Relaxed structures: ZnSnN2

In ZnSnN2, one N atom in 16 was replaced by P, As or Se. All runs used one cell of 32 atoms, in which the atoms and the lattice relaxed.

ZnSnN2 (I-42d), relaxed in r2SCAN+D3(BJ)-ATM:
{"group": "I-42d", "cell": {"a": 4.734, "c": 9.55}, "sites": [["N", "8d", 0.2465, 0.75, 0.125], ["Sn", "4b", 0, 0, 0.5], ["Zn", "4a", 0, 0, 0]]}

P substituting for N in ZnSnN2 (I-42d), 1 in 16, relaxed in r2SCAN:
32
Lattice="4.8138 -4.8061 0.0047 -4.8138 -4.8061 -0.0047 -0.0095 -4.8061 -9.6391" pbc="T T T"
Sn -2.384 -7.201 -9.62
Zn -0.015 -4.83 -9.621
N 1.207 -10.748 -8.499
N -1.135 -8.425 -8.493
N 3.555 -8.424 -8.488
N 1.187 -6.07 -8.48
Zn -0.155 -11.881 -7.453
Sn -2.338 -9.7 -7.356
Sn 2.406 -9.616 -7.216
Zn -0.001 -7.226 -7.224
N -1.219 -10.828 -6.034
N 1.197 -8.413 -6.023
P -3.616 -8.184 -6.028
N -1.2 -6.022 -6.017
Sn -0.011 -9.616 -4.831
Zn 2.396 -7.226 -4.822
Sn -0.081 -4.894 -4.696
Zn -2.264 -7.075 -4.599
N -1.16 -8.424 -3.559
N 1.208 -6.07 -3.566
N -3.626 -5.942 -3.552
N -1.284 -3.619 -3.558
Zn 2.41 -4.83 -2.425
Sn -0.034 -2.395 -2.431
Sn 0.045 -7.264 -2.335
Zn -2.427 -4.799 -2.333
N 1.183 -3.631 -1.296
N -1.205 -6.038 -1.206
N 3.609 -5.998 -1.201
N 1.222 -8.437 -1.112
Zn 0.018 -4.799 -0.079
Sn 2.36 -2.458 -0.072

P substituting for N in ZnSnN2 (I-42d), 1 in 16, relaxed in PBEsol:
32
Lattice="4.7975 -4.7911 0.0064 -4.7975 -4.7911 -0.0064 -0.0128 -4.7911 -9.6355" pbc="T T T"
Sn -2.379 -7.18 -9.616
Zn -0.018 -4.816 -9.619
N 1.187 -10.713 -8.495
N -1.124 -8.4 -8.486
N 3.551 -8.399 -8.484
N 1.162 -6.053 -8.475
Zn -0.166 -11.837 -7.461
Sn -2.34 -9.67 -7.352
Sn 2.396 -9.587 -7.211
Zn -0.004 -7.207 -7.222
N -1.221 -10.808 -6.031
N 1.191 -8.375 -6.021
P -3.606 -8.13 -6.027
N -1.194 -6.017 -6.016
Sn -0.013 -9.587 -4.831
Zn 2.387 -7.207 -4.82
Sn -0.074 -4.879 -4.696
Zn -2.248 -7.046 -4.587
N -1.169 -8.399 -3.557
N 1.22 -6.053 -3.567
N -3.602 -5.922 -3.552
N -1.291 -3.609 -3.561
Zn 2.401 -4.816 -2.422
Sn -0.035 -2.389 -2.431
Sn 0.046 -7.241 -2.334
Zn -2.417 -4.784 -2.333
N 1.177 -3.633 -1.296
N -1.201 -6.007 -1.206
N 3.597 -5.967 -1.2
N 1.218 -8.424 -1.11
Zn 0.015 -4.784 -0.079
Sn 2.349 -2.45 -0.071

P substituting for N in ZnSnN2 (I-42d), 1 in 16, relaxed in r2SCAN+D3(BJ)-ATM:
32
Lattice="4.8007 -4.7929 0.0052 -4.8007 -4.7929 -0.0052 -0.0106 -4.7929 -9.6165" pbc="T T T"
Sn -2.378 -7.181 -9.597
Zn -0.016 -4.817 -9.598
N 1.201 -10.717 -8.479
N -1.131 -8.402 -8.472
N 3.545 -8.402 -8.468
N 1.179 -6.054 -8.46
Zn -0.157 -11.847 -7.438
Sn -2.334 -9.673 -7.338
Sn 2.399 -9.589 -7.198
Zn -0.002 -7.206 -7.207
N -1.217 -10.8 -6.02
N 1.194 -8.388 -6.009
P -3.607 -8.156 -6.014
N -1.196 -6.007 -6.003
Sn -0.012 -9.589 -4.82
Zn 2.389 -7.206 -4.811
Sn -0.079 -4.881 -4.685
Zn -2.257 -7.054 -4.586
N 1.208 -6.054 -3.558
N -1.283 -3.609 -3.551
N -1.158 -8.402 -3.55
N -3.615 -5.924 -3.544
Zn 2.403 -4.817 -2.42
Sn -0.035 -2.388 -2.427
Sn 0.046 -7.244 -2.329
Zn -2.42 -4.786 -2.327
N 1.179 -3.623 -1.294
N -1.201 -6.02 -1.203
N 3.599 -5.979 -1.198
N 1.219 -8.416 -1.107
Zn 0.017 -4.786 -0.08
Sn 2.352 -2.452 -0.072

As substituting for N in ZnSnN2 (I-42d), 1 in 16, relaxed in r2SCAN:
32
Lattice="4.8267 -4.8176 0.0064 -4.8267 -4.8176 -0.0064 -0.0129 -4.8176 -9.6622" pbc="T T T"
Sn -2.387 -7.218 -9.64
Zn -0.019 -4.848 -9.642
N 1.213 -10.762 -8.532
N -1.131 -8.449 -8.524
N 3.55 -8.448 -8.519
N 1.185 -6.099 -8.51
Zn -0.195 -11.874 -7.535
Sn -2.337 -9.741 -7.399
Sn 2.411 -9.638 -7.23
Zn -0.002 -7.248 -7.241
N -1.226 -10.856 -6.052
N 1.199 -8.436 -6.037
As -3.628 -8.156 -6.044
N -1.204 -6.038 -6.029
Sn -0.014 -9.638 -4.845
Zn 2.399 -7.248 -4.833
Sn -0.092 -4.923 -4.682
Zn -2.234 -7.056 -4.546
N -1.153 -8.448 -3.555
N 1.212 -6.099 -3.565
N -1.299 -3.631 -3.557
N -3.643 -5.944 -3.549
Zn 2.416 -4.848 -2.432
Sn -0.042 -2.4 -2.44
Sn 0.055 -7.292 -2.325
Zn -2.437 -4.808 -2.324
N 1.181 -3.643 -1.317
N -1.208 -6.062 -1.209
N 3.618 -6.014 -1.203
N 1.229 -8.461 -1.096
Zn 0.021 -4.808 -0.095
Sn 2.356 -2.475 -0.087

As substituting for N in ZnSnN2 (I-42d), 1 in 16, relaxed in PBEsol:
32
Lattice="4.8136 -4.8005 0.0093 -4.8136 -4.8005 -0.0093 -0.0186 -4.8005 -9.6506" pbc="T T T"
Sn -2.386 -7.195 -9.628
Zn -0.025 -4.833 -9.632
N 1.193 -10.723 -8.521
N -1.123 -8.421 -8.51
N 3.544 -8.422 -8.51
N 1.16 -6.078 -8.496
Zn -0.214 -11.825 -7.539
Sn -2.347 -9.702 -7.385
Sn 2.401 -9.608 -7.216
Zn -0.008 -7.227 -7.232
N -1.233 -10.831 -6.045
N 1.192 -8.396 -6.029
As -3.622 -8.086 -6.039
N -1.197 -6.03 -6.023
Sn -0.018 -9.608 -4.842
Zn 2.391 -7.227 -4.826
Sn -0.083 -4.901 -4.683
Zn -2.216 -7.025 -4.528
N 1.223 -6.078 -3.563
N -1.307 -3.62 -3.558
N -1.16 -8.422 -3.548
N -3.623 -5.922 -3.547
Zn 2.409 -4.833 -2.427
Sn -0.044 -2.395 -2.44
Sn 0.058 -7.267 -2.322
Zn -2.429 -4.792 -2.324
N 1.176 -3.644 -1.316
N -1.206 -6.029 -1.209
N 3.608 -5.982 -1.199
N 1.227 -8.445 -1.092
Zn 0.017 -4.792 -0.093
Sn 2.344 -2.466 -0.086

As substituting for N in ZnSnN2 (I-42d), 1 in 16, relaxed in r2SCAN+D3(BJ)-ATM:
32
Lattice="4.8135 -4.8042 0.007 -4.8135 -4.8042 -0.007 -0.0141 -4.8042 -9.6389" pbc="T T T"
Sn -2.381 -7.197 -9.616
Zn -0.021 -4.835 -9.618
N 1.207 -10.73 -8.511
N -1.127 -8.426 -8.503
N 3.54 -8.426 -8.499
N 1.178 -6.083 -8.489
Zn -0.198 -11.839 -7.52
Sn -2.334 -9.713 -7.381
Sn 2.404 -9.612 -7.211
Zn -0.003 -7.229 -7.223
N -1.225 -10.827 -6.037
N 1.195 -8.411 -6.023
As -3.619 -8.127 -6.03
N -1.199 -6.023 -6.015
Sn -0.015 -9.612 -4.834
Zn 2.392 -7.229 -4.822
Sn -0.09 -4.909 -4.671
Zn -2.226 -7.035 -4.532
N 1.211 -6.083 -3.556
N -1.151 -8.426 -3.546
N -3.632 -5.926 -3.541
N -1.298 -3.622 -3.55
Zn 2.41 -4.835 -2.427
Sn -0.043 -2.393 -2.436
Sn 0.056 -7.273 -2.319
Zn -2.43 -4.795 -2.317
N 1.177 -3.635 -1.315
N -1.205 -6.044 -1.207
N 3.608 -5.995 -1.2
N 1.226 -8.44 -1.091
Zn 0.02 -4.795 -0.096
Sn 2.347 -2.469 -0.087

Se substituting for N in ZnSnN2 (I-42d), 1 in 16, relaxed in r2SCAN:
32
Lattice="4.8303 -4.8318 0.008 -4.8303 -4.8318 -0.008 -0.016 -4.8318 -9.6921" pbc="T T T"
Sn -2.396 -7.223 -9.682
Zn -0.026 -4.851 -9.679
N 1.2 -10.808 -8.54
N 3.559 -8.466 -8.534
N -1.138 -8.443 -8.543
N 1.166 -6.106 -8.535
Zn -0.2 -11.896 -7.573
Sn -2.257 -9.836 -7.498
Sn 2.401 -9.657 -7.26
Zn -0.001 -7.26 -7.258
N -1.212 -10.892 -6.065
N 1.198 -8.45 -6.056
Se -3.633 -8.292 -6.064
N -1.224 -6.06 -6.054
Sn -0.006 -9.657 -4.851
Zn 2.396 -7.26 -4.853
Sn -0.178 -5.004 -4.621
Zn -2.235 -7.064 -4.546
N -1.164 -8.466 -3.577
N 1.229 -6.106 -3.576
N -3.636 -5.976 -3.579
N -1.297 -3.611 -3.576
Zn 2.421 -4.851 -2.432
Sn -0.04 -2.392 -2.437
Sn 0.05 -7.308 -2.333
Zn -2.442 -4.82 -2.331
N 1.179 -3.649 -1.308
N -1.21 -6.069 -1.214
N 3.621 -6.015 -1.206
N 1.232 -8.48 -1.111
Zn 0.023 -4.82 -0.096
Sn 2.362 -2.477 -0.086

Se substituting for N in ZnSnN2 (I-42d), 1 in 16, relaxed in PBEsol:
32
Lattice="4.8165 -4.8162 0.0092 -4.8165 -4.8162 -0.0092 -0.0185 -4.8162 -9.6762" pbc="T T T"
Sn -2.391 -7.202 -9.666
Zn -0.028 -4.836 -9.664
N 1.185 -10.771 -8.526
N -1.125 -8.416 -8.526
N 3.556 -8.44 -8.522
N 1.146 -6.087 -8.519
Zn -0.208 -11.854 -7.566
Sn -2.261 -9.802 -7.482
Sn 2.393 -9.627 -7.245
Zn -0.004 -7.239 -7.245
N -1.213 -10.869 -6.054
Se -3.624 -8.24 -6.055
N 1.193 -8.411 -6.045
N -1.219 -6.053 -6.046
Sn -0.008 -9.627 -4.846
Zn 2.389 -7.239 -4.846
Sn -0.17 -4.986 -4.618
Zn -2.223 -7.038 -4.534
N -1.171 -8.44 -3.569
N 1.24 -6.087 -3.571
N -3.616 -5.955 -3.574
N -1.306 -3.6 -3.573
Zn 2.414 -4.836 -2.427
Sn -0.041 -2.386 -2.434
Sn 0.052 -7.285 -2.329
Zn -2.433 -4.806 -2.33
N 1.174 -3.651 -1.307
N -1.206 -6.038 -1.212
N 3.61 -5.984 -1.203
N 1.23 -8.467 -1.108
Zn 0.02 -4.806 -0.094
Sn 2.352 -2.469 -0.086

Se substituting for N in ZnSnN2 (I-42d), 1 in 16, relaxed in r2SCAN+D3(BJ)-ATM:
32
Lattice="4.8169 -4.8188 0.0085 -4.8169 -4.8188 -0.0085 -0.0172 -4.8188 -9.6683" pbc="T T T"
Sn -2.389 -7.203 -9.658
Zn -0.028 -4.838 -9.655
N 1.194 -10.778 -8.519
N -1.133 -8.42 -8.522
N 3.549 -8.443 -8.514
N 1.158 -6.09 -8.514
Zn -0.202 -11.863 -7.556
Sn -2.253 -9.81 -7.48
Sn 2.394 -9.631 -7.241
Zn -0.002 -7.241 -7.239
N -1.21 -10.864 -6.049
N 1.194 -8.425 -6.041
Se -3.623 -8.267 -6.049
N -1.22 -6.046 -6.041
Sn -0.007 -9.631 -4.84
Zn 2.389 -7.241 -4.842
Sn -0.177 -4.992 -4.61
Zn -2.228 -7.045 -4.534
N -1.162 -8.443 -3.567
N 1.229 -6.09 -3.567
N -3.624 -5.959 -3.57
N -1.297 -3.601 -3.568
Zn 2.415 -4.838 -2.426
Sn -0.041 -2.384 -2.432
Sn 0.051 -7.289 -2.327
Zn -2.435 -4.807 -2.325
N 1.174 -3.641 -1.307
N -1.206 -6.051 -1.211
N 3.611 -5.996 -1.202
N 1.23 -8.46 -1.106
Zn 0.022 -4.807 -0.096
Sn 2.353 -2.471 -0.086
